Relaxed structures: Fe2Ga2Ge

In Fe2Ga2Ge, a fraction x of the Ge atoms was replaced by Si. Every composition used one cell of 10 atoms with 2 of these sites, and the atoms and the lattice relaxed.

Fe2Ga2Ge (C2/m), spin-polarized, not the ground state, relaxed in r2SCAN:
{"group": "C2/m", "cell": {"a": 7.178, "b": 4.146, "c": 4.98, "beta": 90.03}, "sites": [["Fe", "4i", 0.1664, 0.5, 0.899], ["Ga", "4i", 0.1668, 0.5, 0.3912], ["Ge", "2a", 0, 0, 0]]}

Fe2Ga2Ge (C2/m), spin-polarized, not the ground state, relaxed in PBEsol:
{"group": "C2/m", "cell": {"a": 6.95, "b": 4.013, "c": 4.917, "beta": 90.01}, "sites": [["Fe", "4i", 0.1668, 0.5, 0.88], ["Ga", "4i", 0.1667, 0.5, 0.377], ["Ge", "2a", 0, 0, 0]]}

Fe4Ga4SiGe (C2/m), spin-polarized, not the ground state, relaxed in PBEsol:
{"group": "C2/m", "cell": {"a": 11.992, "b": 3.964, "c": 6.862, "beta": 124.87}, "sites": [["Fe", "4i", 0.0604, 0.5, 0.8981], ["Fe", "4i", 0.0612, 0, 0.3889], ["Ga", "4i", 0.1866, 0, 0.8565], ["Ga", "4i", 0.1879, 0.5, 0.3515], ["Ge", "2d", 0, 0.5, 0.5], ["Si", "2a", 0, 0, 0]]}

Fe4Ga4SiGe (C2/m), spin-polarized, not the ground state, relaxed in HSE06:
{"group": "C2/m", "cell": {"a": 12.453, "b": 4.146, "c": 7.212, "beta": 125.13}, "sites": [["Fe", "4i", 0.0455, 0, 0.3735], ["Fe", "4i", 0.0485, 0.5, 0.8874], ["Ga", "4i", 0.1965, 0, 0.8654], ["Ga", "4i", 0.1981, 0.5, 0.3626], ["Ge", "2d", 0, 0.5, 0.5], ["Si", "2a", 0, 0, 0]]}

Fe2Ga2Si (C2/m), relaxed in r2SCAN (doubtful: the cells may be in different spin or electronic states, so their differences needn't come from the stated change):
{"group": "C2/m", "cell": {"a": 6.742, "b": 3.895, "c": 4.919, "beta": 90.01}, "sites": [["Fe", "4i", 0.1667, 0.5, 0.1263], ["Ga", "4i", 0.1668, 0.5, 0.6292], ["Si", "2a", 0, 0, 0]]}

Fe2Ga2Si (C2/m), relaxed in PBEsol:
{"group": "C2/m", "cell": {"a": 6.731, "b": 3.888, "c": 4.908, "beta": 90.01}, "sites": [["Fe", "4i", 0.1667, 0.5, 0.1264], ["Ga", "4i", 0.1668, 0.5, 0.6293], ["Si", "2a", 0, 0, 0]]}

Fe2Ga2Si (C2/m), relaxed in HSE06 (doubtful: the cells may be in different spin or electronic states, so their differences needn't come from the stated change):
{"group": "C2/m", "cell": {"a": 6.696, "b": 3.869, "c": 4.919, "beta": 90.01}, "sites": [["Fe", "4i", 0.1665, 0.5, 0.1256], ["Ga", "4i", 0.1669, 0.5, 0.63], ["Si", "2a", 0, 0, 0]]}
